Relaxed structures: SnSi2C3

In SnSi2C3, every Sn atom was replaced by Ge or Pb. Each began in the structure of SnSi2C3, and the atoms and the lattice relaxed within its symmetry.

GeSi2C3 (P3m1), relaxed in PBE (GPAW):
{"group": "P3m1", "cell": {"a": 3.158, "c": 7.739}, "sites": [["C", "1a", 0, 0, 0.9911], ["C", "1b", "1/3", "2/3", 0.6664], ["C", "1c", "2/3", "1/3", 0.3428], ["Ge", "1a", 0, 0, 0.2509], ["Si", "1b", "1/3", "2/3", 0.9124], ["Si", "1c", "2/3", "1/3", 0.5863]]}

PbSi2C3 (P3m1), relaxed in PBE (GPAW):
{"group": "P3m1", "cell": {"a": 3.309, "c": 8.234}, "sites": [["C", "1a", 0, 0, 0.9674], ["C", "1b", "1/3", "2/3", 0.6686], ["C", "1c", "2/3", "1/3", 0.3711], ["Pb", "1a", 0, 0, 0.2488], ["Si", "1b", "1/3", "2/3", 0.8993], ["Si", "1c", "2/3", "1/3", 0.5948]]}

GeSi2C3 (P3m1), held on the lattice of SnSi2C3, relaxed in PBE (GPAW):
{"group": "P3m1", "cell": {"a": 3.268, "c": 8.054}, "sites": [["C", "1a", 0, 0, 0.9908], ["C", "1b", "1/3", "2/3", 0.6665], ["C", "1c", "2/3", "1/3", 0.343], ["Ge", "1a", 0, 0, 0.2518], ["Si", "1b", "1/3", "2/3", 0.912], ["Si", "1c", "2/3", "1/3", 0.5858]]}
